Computed properties of Cs2ZrClBr5 (I4mm)

Cs2ZrClBr5 was built from Rb2HfClBr5 (I4mm) by replacing Rb by Cs, then replacing Hf by Zr.

Method
We optimised the atoms and lattice with plane-wave r2SCAN in VASP, keeping the symmetry. For comparison we relaxed it with the hybrid HSE06 (VASP), PBEsol (GPAW) and the machine-learned potential PET-MAD-S 1.6.

Computing times, on virtual CPUs of a shared Intel Xeon server
Method | k-points | One run
r2SCAN (VASP) | 4×4×4 | not given
PBEsol (GPAW) | 4×4×4 | 2.7 min on 2 CPUs
OFR2 (VASP) | 4×4×4 | not given
TPSSh (VASP) | 2×2×2 | not given
HSE06 (VASP) | 2×2×2 | not given
PET-MAD-S 1.6 | n/a | under 1 s on 1 CPU
One run is the wall time to compute the 9-atom cell from scratch, at fixed geometry with those k-points, plus any analysis of its bands, orbitals and charges, which differs between methods. Semilocal runs correct the energies, forces and stresses of TPSSh (VASP) and HSE06 (VASP) for a coarse k-mesh, and a single run's time leaves them out.

The formation energy's elemental references include the Br2 molecule. The HSE06 k-mesh is coarse, which can put its gap about 0.05 eV off.

Structure
The crystal is tetragonal (I4mm). Its primitive cell in extended XYZ format, in Å:
9
Lattice="-3.8621 3.8621 5.4538 3.8621 -3.8621 5.4538 3.8621 3.8621 -5.4538" pbc="T T T"
Cl 0 0 10.657
Br 0 0 5.55
Br -1.867 1.867 8.175
Br 1.867 1.867 8.175
Br 1.867 -1.867 8.175
Br 1.995 1.995 2.721
Cs 3.862 0 5.45
Cs 0 3.862 5.45
Zr 0 0 8.195

Zr has 5 Br at 2.64 to 2.65 and 1 Cl at 2.46 Å.

Stability
At 0 K, PBEsol finds no imaginary vibration at the zone centre.

Properties
Property | r2SCAN | HSE06 | PBEsol | PET-MAD-S 1.6
Band gap (eV) | 3.15 | 4.02 | 2.68 | n/a
Formation energy (eV/atom) | −2.095 | −1.943 | −1.888 | −2.097
Volume per atom (Å³) | 36.15 | 37.81 | 34.34 | 35.75
Bulk modulus (GPa) | 11 | n/a | 11 | 11
Shear modulus (GPa) | 6 | n/a | 6 | 7
Debye temperature from elasticity (K) | 125 | n/a | 123 | 127
Highest TO phonon at Γ (cm⁻¹) | n/a | n/a | 299 | 298

In r2SCAN the gap is nearly direct; the valence edge is mainly Br p; the conduction edge is mainly Zr d.